Relaxed structures: V3Pt

Superlattices of V3Pt and V3Pd were built with (001) interfaces. Each has n planes of Pt and then n of Pd, and n was varied. Each stands free: its atoms and lattice relaxed, so the two kinds of layer share one in-plane lattice. The two pure crystals are given unstrained, in the same structure.

V3Pt (Pm-3n), relaxed in GAM (VASP):
{"group": "Pm-3n", "cell": {"a": 4.812}, "sites": [["Pt", "2a", 0, 0, 0], ["V", "6c", 0, 0.5, 0.25]]}

V3Pt (Pm-3n), relaxed in HSE12 (our DFT code):
{"group": "Pm-3n", "cell": {"a": 4.757}, "sites": [["Pt", "2a", 0, 0, 0], ["V", "6c", 0, 0.5, 0.25]]}

V6PdPt (Pm-3), 1 + 1 superlattice, relaxed in r2SCAN (our DFT code):
{"group": "Pm-3", "cell": {"a": 4.782}, "sites": [["Pd", "1a", 0, 0, 0], ["Pt", "1b", 0.5, 0.5, 0.5], ["V", "6f", 0, 0.5, 0.2505]]}

V6PdPt (Pm-3), 1 + 1 superlattice, relaxed in PBEsol (our DFT code):
{"group": "Pm-3", "cell": {"a": 4.752}, "sites": [["Pd", "1a", 0, 0, 0], ["Pt", "1b", 0.5, 0.5, 0.5], ["V", "6f", 0, 0.5, 0.251]]}

V6PdPt (Pm-3), 1 + 1 superlattice, relaxed in GAM (VASP):
{"group": "Pm-3", "cell": {"a": 4.82}, "sites": [["Pd", "1a", 0, 0, 0], ["Pt", "1b", 0.5, 0.5, 0.5], ["V", "6f", 0, 0.5, 0.2511]]}

V6PdPt (Pm-3), 1 + 1 superlattice, relaxed in HSE06 (our DFT code):
{"group": "Pm-3", "cell": {"a": 4.761}, "sites": [["Pd", "1a", 0, 0, 0], ["Pt", "1b", 0.5, 0.5, 0.5], ["V", "6f", 0, 0.5, 0.2506]]}

V6PdPt (Pm-3), 1 + 1 superlattice, relaxed in HSE12 (our DFT code):
{"group": "Pm-3", "cell": {"a": 4.755}, "sites": [["Pd", "1a", 0, 0, 0], ["Pt", "1b", 0.5, 0.5, 0.5], ["V", "6f", 0, 0.5, 0.2509]]}

V6PdPt (P-4m2), 2 + 2 superlattice, relaxed in PBEsol (our DFT code):
{"group": "P-4m2", "cell": {"a": 4.752, "c": 9.503}, "sites": [["Pd", "2g", 0, 0.5, 0.1242], ["Pt", "2g", 0, 0.5, 0.6256], ["V", "1b", 0.5, 0.5, 0], ["V", "1c", 0.5, 0.5, 0.5], ["V", "2f", 0.5, 0.5, 0.2499], ["V", "4j", 0, 0.2497, 0.3757], ["V", "4j", 0, 0.2505, 0.8741]]}

V6PdPt (P-4m2), 2 + 2 superlattice, relaxed in GAM (VASP):
{"group": "P-4m2", "cell": {"a": 4.82, "c": 9.639}, "sites": [["Pd", "2g", 0, 0.5, 0.1245], ["Pt", "2g", 0, 0.5, 0.6252], ["V", "1b", 0.5, 0.5, 0], ["V", "1c", 0.5, 0.5, 0.5], ["V", "2f", 0.5, 0.5, 0.2504], ["V", "4j", 0, 0.2493, 0.3761], ["V", "4j", 0, 0.2507, 0.8736]]}

V6PdPt (P-4m2), 2 + 2 superlattice, relaxed in HSE06 (our DFT code):
{"group": "P-4m2", "cell": {"a": 4.76, "c": 9.523}, "sites": [["Pd", "2g", 0, 0.5, 0.1235], ["Pt", "2g", 0, 0.5, 0.6265], ["V", "1b", 0.5, 0.5, 0], ["V", "1c", 0.5, 0.5, 0.5], ["V", "2f", 0.5, 0.5, 0.2529], ["V", "4j", 0, 0.2499, 0.8737], ["V", "4j", 0, 0.25, 0.3765]]}

V6PdPt (P-4m2), 2 + 2 superlattice, relaxed in HSE12 (our DFT code):
{"group": "P-4m2", "cell": {"a": 4.757, "c": 9.516}, "sites": [["Pd", "2g", 0, 0.5, 0.1235], ["Pt", "2g", 0, 0.5, 0.6265], ["V", "1b", 0.5, 0.5, 0], ["V", "1c", 0.5, 0.5, 0.5], ["V", "2f", 0.5, 0.5, 0.2521], ["V", "4j", 0, 0.2496, 0.3765], ["V", "4j", 0, 0.2502, 0.8735]]}

V3Pd (Pm-3n), relaxed in GAM (VASP):
{"group": "Pm-3n", "cell": {"a": 4.828}, "sites": [["Pd", "2a", 0, 0, 0], ["V", "6c", 0, 0.5, 0.25]]}

V3Pd (Pm-3n), relaxed in HSE12 (our DFT code):
{"group": "Pm-3n", "cell": {"a": 4.754}, "sites": [["Pd", "2a", 0, 0, 0], ["V", "6c", 0, 0.5, 0.25]]}
